Trigonal Ag2Au2Sn from first principles

Ag2Au2Sn was derived from In2Au2Sn (P3m1; itself made from Au3In2 by substitution) by replacing In by Ag.

Method
Structure relaxed by r2SCAN in the program VASP. Relaxed separately: PBEsol (VASP), the machine-learned potential PET-MAD-S 1.6 and MS0 (VASP).

Computing times, on virtual CPUs of a shared AMD EPYC server
Method | k-points | One run
r2SCAN (VASP) | 10×10×5 | 4.8 min on 2 CPUs
PBEsol (VASP) | 10×10×5 | 2.2 min on 1 CPU
MS0 (VASP) | 10×10×5 | 2.9 min on 4 CPUs
PET-MAD-S 1.6 | n/a | under 1 s on 1 CPU
One run is the wall time to compute the 5-atom cell from scratch, at fixed geometry with those k-points, plus any analysis of its bands, orbitals and charges, which differs between methods.

The cell's proportions changed by 28% as it relaxed. A machine-learned potential finds that this structure, once disturbed, distorts and gains at least 56 meV per atom. In a related crystal, the density of states at E_F still moved on a denser k-mesh. MS0 is the first meta-GGA “made simple”. The density of states is a broadened average over interpolated bands, and can be 20% or more from the value at the Fermi level itself.

Properties
Property | r2SCAN | PBEsol | PET-MAD-S 1.6 | MS0
Formation energy (eV/atom) | 0.070 | 0.060 | 0.110 | n/a
Volume per atom (Å³) | 20.81 | 20.15 | 21.01 | 20.07
Density of states at E_F (states/eV per atom) | 0.33 | 0.35 | n/a | 0.34

It has no band gap in r2SCAN.

Stability
At 0 K, PET-MAD-S 1.6 finds it unstable against strain. In r2SCAN it is unstable against its elements.

Structure
The crystal is trigonal (P3m1). Its primitive cell in POSCAR format:
Ag2Au2Sn
1.0
4.5984 0 0
-2.2992 3.9823 0
0 0 5.6827
Ag Sn Au
2 1 2
Direct
0 0 0.3589
0.6667 0.3333 0.6302
0 0 0.8465
0.6667 0.3333 0.1519
0.3333 0.6667 0.0125